Relaxed structures: BiNiO3

In BiNiO3, every Bi atom was replaced by Y, Sb or La. Each began in the structure of BiNiO3, and the atoms and the lattice relaxed within its symmetry.

YNiO3 (R-3c), spin-polarized, relaxed in PBEsol (VASP):
{"group": "R-3c", "cell": {"a": 5.358, "c": 12.261}, "sites": [["Ni", "6b", 0, 0, 0], ["O", "18e", 0, 0.4154, 0.75], ["Y", "6a", 0, 0, 0.25]]}

SbNiO3 (R3c), spin-polarized, not the ground state, unstable to distortion according to a learned potential, relaxed in PBEsol (VASP):
{"group": "R3c", "cell": {"a": 5.289, "c": 14.201}, "sites": [["Ni", "6a", 0, 0, 0.4917], ["O", "18b", 0.0098, 0.3068, 0.5945], ["Sb", "6a", 0, 0, 0.1964]]}

YNiO3 (R3c), held on the lattice of BiNiO3, spin-polarized, relaxed in PBEsol (VASP):
{"group": "R3c", "cell": {"a": 5.425, "c": 13.073}, "sites": [["Ni", "6a", 0, 0, 0.4937], ["O", "18b", 0.0135, 0.418, 0.2514], ["Y", "6a", 0, 0, 0.2238]]}
